Relaxed structures: Cd4HgZnS6

One point defect at a time was put into Cd4HgZnS6: Cd vacancy (site 4 of 4); Cd interstitial; Li interstitial. The perfect cell has 36 atoms. Its lattice was held, and the atoms relaxed.

Cd4HgZnS6 (P3m1), relaxed in r2SCAN:
{"group": "P3m1", "cell": {"a": 4.1, "c": 20.204}, "sites": [["Cd", "1a", 0, 0, 0.1615], ["Cd", "1a", 0, 0, 0.5041], ["Cd", "1c", "2/3", "1/3", 0.674], ["Cd", "1c", "2/3", "1/3", 0.9912], ["Hg", "1c", "2/3", "1/3", 0.3315], ["S", "1a", 0, 0, 0.0358], ["S", "1a", 0, 0, 0.3783], ["S", "1a", 0, 0, 0.7177], ["S", "1c", "2/3", "1/3", 0.2053], ["S", "1c", "2/3", "1/3", 0.5483], ["S", "1c", "2/3", "1/3", 0.8651], ["Zn", "1a", 0, 0, 0.8331]]}

Cd4HgZnS6 (P3m1), relaxed in r2SCAN+D3(BJ)-ATM:
{"group": "P3m1", "cell": {"a": 4.082, "c": 20.142}, "sites": [["Cd", "1a", 0, 0, 0.1614], ["Cd", "1a", 0, 0, 0.504], ["Cd", "1b", "1/3", "2/3", 0.674], ["Cd", "1b", "1/3", "2/3", 0.9911], ["Hg", "1b", "1/3", "2/3", 0.3314], ["S", "1a", 0, 0, 0.0358], ["S", "1a", 0, 0, 0.3785], ["S", "1a", 0, 0, 0.7178], ["S", "1b", "1/3", "2/3", 0.2054], ["S", "1b", "1/3", "2/3", 0.5484], ["S", "1b", "1/3", "2/3", 0.8651], ["Zn", "1a", 0, 0, 0.8333]]}

A neutral Cd vacancy (site 4 of 4) in Cd4HgZnS6 (P3m1), 36-atom cell, spin-polarized, relaxed in r2SCAN:
{"group": "P31m", "cell": {"a": 7.102, "c": 20.204}, "sites": [["Cd", "1a", 0, 0, 0.496], ["Cd", "2b", "1/3", "2/3", 0.4983], ["Cd", "2b", "1/3", "2/3", 0.8354], ["Cd", "3c", 0, 0.666, 0.3254], ["Cd", "3c", 0, 0.6762, 0.0045], ["Hg", "3c", 0, 0.6696, 0.6769], ["S", "1a", 0, 0, 0.2816], ["S", "1a", 0, 0, 0.6219], ["S", "1a", 0, 0, 0.9572], ["S", "2b", "1/3", "2/3", 0.2808], ["S", "2b", "1/3", "2/3", 0.6244], ["S", "2b", "1/3", "2/3", 0.9629], ["S", "3c", 0, 0.6653, 0.452], ["S", "3c", 0, 0.6671, 0.1326], ["S", "3c", 0, 0.6837, 0.7984], ["Zn", "1a", 0, 0, 0.165], ["Zn", "2b", "1/3", "2/3", 0.1642]]}

A neutral Cd vacancy (site 4 of 4) in Cd4HgZnS6 (P3m1), 36-atom cell, spin-polarized, relaxed in PBEsol:
{"group": "P31m", "cell": {"a": 7.041, "c": 20.023}, "sites": [["Cd", "1a", 0, 0, 0.4967], ["Cd", "2b", "1/3", "2/3", 0.4988], ["Cd", "2b", "1/3", "2/3", 0.8349], ["Cd", "3c", 0, 0.6659, 0.3258], ["Cd", "3c", 0, 0.6779, 0.004], ["Hg", "3c", 0, 0.6691, 0.677], ["S", "1a", 0, 0, 0.2818], ["S", "1a", 0, 0, 0.6226], ["S", "1a", 0, 0, 0.9547], ["S", "2b", "1/3", "2/3", 0.2809], ["S", "2b", "1/3", "2/3", 0.625], ["S", "2b", "1/3", "2/3", 0.9627], ["S", "3c", 0, 0.6654, 0.4524], ["S", "3c", 0, 0.6673, 0.1321], ["S", "3c", 0, 0.6863, 0.799], ["Zn", "1a", 0, 0, 0.1647], ["Zn", "2b", "1/3", "2/3", 0.1637]]}

A neutral Cd vacancy (site 4 of 4) in Cd4HgZnS6 (P3m1), 36-atom cell, spin-polarized, relaxed in r2SCAN+D3(BJ)-ATM:
{"group": "P31m", "cell": {"a": 7.071, "c": 20.142}, "sites": [["Cd", "1a", 0, 0, 0.5042], ["Cd", "2b", "1/3", "2/3", 0.1646], ["Cd", "2b", "1/3", "2/3", 0.5011], ["Cd", "3c", 0, 0.3219, 0.9958], ["Cd", "3c", 0, 0.3343, 0.6745], ["Hg", "3c", 0, 0.3297, 0.3224], ["S", "1a", 0, 0, 0.0453], ["S", "1a", 0, 0, 0.3783], ["S", "1a", 0, 0, 0.7185], ["S", "2b", "1/3", "2/3", 0.037], ["S", "2b", "1/3", "2/3", 0.3751], ["S", "2b", "1/3", "2/3", 0.7196], ["S", "3c", 0, 0.3127, 0.2008], ["S", "3c", 0, 0.3326, 0.8678], ["S", "3c", 0, 0.3351, 0.548], ["Zn", "1a", 0, 0, 0.8351], ["Zn", "2b", "1/3", "2/3", 0.8363]]}

A neutral Cd interstitial in Cd4HgZnS6 (P3m1), 36-atom cell, relaxed in r2SCAN:
37
Lattice="0 7.1022 0 -6.1507 3.5511 0 0 0 20.2044" pbc="T T T"
Cd -2.18 8.309 0.157
Cd -4.255 4.769 0.277
Cd -0.114 4.803 0.278
S -2.183 8.31 2.704
S -4.249 4.762 2.795
S -0.139 4.772 2.792
Zn -2.191 3.549 3.377
Zn -0.168 7.141 3.418
Zn -4.215 7.153 3.374
S -2.19 3.53 5.691
S -0.171 7.131 5.74
S -4.2 7.162 5.683
Cd -0.136 4.726 6.523
Cd -4.223 4.78 6.471
Cd -2.197 8.314 6.696
S -0.22 4.615 9.032
S -4.299 4.87 8.979
S -2.218 8.312 9.235
Cd -0.133 7.003 9.725
Cd -2.407 3.636 10.032
Cd -4.301 7.179 10.12
S -4.9 3.094 11.876
S -1.556 3.796 12.425
Cd -0.047 1.677 12.618
S -4.23 6.735 12.622
Hg -5.762 8.707 13.635
Hg -1.933 7.337 13.726
Hg -3.351 4.251 13.935
S -4.272 4.774 16.125
S -0.163 4.797 16.056
S -2.274 8.398 16.29
Cd -0.237 7.148 16.992
Cd -4.289 7.191 17.045
Cd -2.208 3.635 17.123
S -0.11 7.134 19.521
S -2.172 3.628 19.619
S -4.266 7.118 19.565

A neutral Cd interstitial in Cd4HgZnS6 (P3m1), 36-atom cell, relaxed in PBEsol:
37
Lattice="0 7.0405 0 -6.0973 3.5203 0 0 0 20.0233" pbc="T T T"
Cd -2.151 8.246 0.172
Cd -4.198 4.733 0.263
Cd -0.105 4.76 0.265
S -2.156 8.246 2.692
S -4.203 4.728 2.766
S -0.131 4.736 2.764
Zn -2.164 3.531 3.342
Zn -4.176 7.094 3.337
Zn -0.154 7.084 3.381
S -2.163 3.51 5.649
S -4.164 7.103 5.639
S -0.159 7.073 5.696
Cd -4.179 4.744 6.427
Cd -0.129 4.692 6.483
Cd -2.173 8.247 6.628
S -4.257 4.839 8.916
S -0.218 4.594 8.973
S -2.211 8.257 9.147
Cd -0.143 6.972 9.633
Cd -2.377 3.616 9.957
Cd -4.263 7.126 10.043
S -4.846 3.036 11.754
S -1.575 3.694 12.348
Cd -0.083 1.616 12.436
S -4.227 6.679 12.523
Hg -5.786 8.602 13.499
Hg -1.914 7.174 13.621
Hg -3.434 4.223 13.779
S -0.141 4.771 15.935
S -4.224 4.744 16.011
S -2.228 1.29 16.079
Cd -2.166 3.604 16.945
Cd -4.218 7.147 16.889
Cd -0.224 7.103 16.857
S -2.142 3.592 19.429
S -4.21 7.066 19.388
S -0.103 7.08 19.359

A neutral Cd interstitial in Cd4HgZnS6 (P3m1), 36-atom cell, relaxed in r2SCAN+D3(BJ)-ATM:
37
Lattice="0 7.0706 0 -6.1233 3.5353 0 0 0 20.1422" pbc="T T T"
Cd -2.171 8.269 0.161
Cd -4.242 4.749 0.277
Cd -0.111 4.786 0.275
S -2.175 8.274 2.697
S -4.235 4.743 2.787
S -0.141 4.753 2.782
Zn -2.184 3.536 3.364
Zn -4.2 7.123 3.362
Zn -0.17 7.11 3.41
S -2.183 3.515 5.672
S -4.183 7.135 5.665
S -0.175 7.1 5.725
Cd -0.138 4.705 6.513
Cd -4.205 4.761 6.455
Cd -2.19 8.281 6.687
S -0.24 4.595 9.012
S -4.295 4.867 8.953
S -2.217 8.286 9.213
Cd -0.144 6.977 9.697
Cd -2.426 3.627 10.024
Cd -4.294 7.167 10.103
S -4.844 3.061 11.816
S -1.522 3.77 12.392
Cd -0.017 1.655 12.566
S -4.179 6.697 12.594
Hg -5.7 8.664 13.597
Hg -1.884 7.275 13.681
Hg -3.312 4.2 13.904
S -0.174 4.776 16.004
S -4.265 4.755 16.067
S -2.28 8.375 16.205
Cd -0.255 7.124 16.926
Cd -4.277 7.162 16.986
Cd -2.212 3.624 17.078
S -0.113 7.104 19.446
S -4.247 7.086 19.496
S -2.165 3.611 19.563

A neutral Li interstitial in Cd4HgZnS6 (P3m1), 36-atom cell, relaxed in r2SCAN:
{"group": "P31m", "cell": {"a": 7.102, "c": 20.204}, "sites": [["Cd", "3c", 0, 0.3325, 0.0108], ["Cd", "3c", 0, 0.3342, 0.3261], ["Cd", "3c", 0, 0.6546, 0.8415], ["Cd", "3c", 0, 0.6694, 0.495], ["Hg", "3c", 0, 0.3802, 0.6642], ["Li", "1a", 0, 0, 0.7231], ["S", "3c", 0, 0.3216, 0.7932], ["S", "3c", 0, 0.3332, 0.1361], ["S", "3c", 0, 0.3362, 0.4518], ["S", "3c", 0, 0.6654, 0.9658], ["S", "3c", 0, 0.6673, 0.283], ["S", "3c", 0, 0.7015, 0.6215], ["Zn", "3c", 0, 0.6668, 0.1678]]}

A neutral Li interstitial in Cd4HgZnS6 (P3m1), 36-atom cell, relaxed in PBEsol:
{"group": "P31m", "cell": {"a": 7.041, "c": 20.023}, "sites": [["Cd", "3c", 0, 0.3327, 0.0106], ["Cd", "3c", 0, 0.3342, 0.3262], ["Cd", "3c", 0, 0.6558, 0.8414], ["Cd", "3c", 0, 0.669, 0.4949], ["Hg", "3c", 0, 0.3769, 0.6647], ["Li", "1a", 0, 0, 0.7233], ["S", "3c", 0, 0.3229, 0.7932], ["S", "3c", 0, 0.3333, 0.136], ["S", "3c", 0, 0.3358, 0.4519], ["S", "3c", 0, 0.6656, 0.9658], ["S", "3c", 0, 0.6673, 0.2831], ["S", "3c", 0, 0.699, 0.6215], ["Zn", "3c", 0, 0.6668, 0.1673]]}

A neutral Li interstitial in Cd4HgZnS6 (P3m1), 36-atom cell, relaxed in r2SCAN+D3(BJ)-ATM:
{"group": "P31m", "cell": {"a": 7.071, "c": 20.142}, "sites": [["Cd", "3c", 0, 0.3303, 0.5046], ["Cd", "3c", 0, 0.3455, 0.1586], ["Cd", "3c", 0, 0.6657, 0.6737], ["Cd", "3c", 0, 0.6675, 0.9891], ["Hg", "3c", 0, 0.6161, 0.3352], ["Li", "1a", 0, 0, 0.2805], ["S", "3c", 0, 0.2951, 0.3783], ["S", "3c", 0, 0.3326, 0.7171], ["S", "3c", 0, 0.3345, 0.0343], ["S", "3c", 0, 0.6634, 0.5481], ["S", "3c", 0, 0.6667, 0.8638], ["S", "3c", 0, 0.6785, 0.2069], ["Zn", "3c", 0, 0.3332, 0.8323]]}
